YIr2P2 (P4/nmm)

The starting structure is a calculated one, made by putting other elements into a structure from the Materials Project or the Crystallography Open Database and relaxing it with the learned potential PET-OMat.

The geometry is from r2SCAN (our DFT code, 500 eV cutoff) under symmetry constraints. Single-point runs followed with the hybrid HSE06 (our DFT code). Values from PBEsol (our DFT code) and the machine-learned potential PET-MAD-S 1.6 follow a separate relaxation.

Computing times, on virtual CPUs of a shared Intel Xeon server
Method | k-points | One run
r2SCAN (our DFT code) | 8×8×4 | 2.4 min on 2 CPUs
r2SCAN (VASP) | 8×8×4 | not given
PBEsol (our DFT code) | 8×8×4 | 1.7 min on 1 CPU
TASK (VASP) | 8×8×4 | not given
r2SCAN+D3(BJ)-ATM (our DFT code) | 8×8×4 | 2.2 min on 1 CPU
HISS (our DFT code) | 8×8×4 | 3.1 min on 6 CPUs
HSE06 (our DFT code) | 8×8×4 | 2.7 min on 6 CPUs
PET-MAD-S 1.6 | n/a | under 1 s on 1 CPU
One run is the wall time to compute the 10-atom cell from scratch, at fixed geometry with those k-points, plus any analysis of its bands, orbitals and charges, which differs between methods.

The formation energy's elemental references include orthorhombic P. HSE06 tends to make a metal's bands too wide and its moments too large, so a GGA is often nearer to measurement. The density of states is a broadened average over interpolated bands, and can be 20% or more from the value at the Fermi level itself.

Tetragonal, P4/nmm (No. 129, origin choice 1), with a = 4.109 Å, c = 9.503 Å
P 2b (0, 0, 1/2), 2c (0, 1/2, 0.141)
Y 2c (1/2, 0, 0.258)
Ir 2a (0, 0, 0), 2c (0, 1/2, 0.385)

At 0 K, PBEsol finds no imaginary vibration at the zone centre.

Property | r2SCAN | HSE06 | PBEsol | PET-MAD-S 1.6
Formation energy (eV/atom) | −1.103 | n/a | −1.063 | −1.116
Volume per atom (Å³) | 16.05 | n/a | 15.77 | 16.04
Bulk modulus (GPa) | n/a | n/a | 207 | 176
Density of states at E_F (states/eV per atom) | 0.35 | 0.26 | 0.36 | n/a
Highest phonon at Γ (cm⁻¹) | n/a | n/a | 473 | 399

It has no band gap in r2SCAN. It has none in HISS or HSE06 either.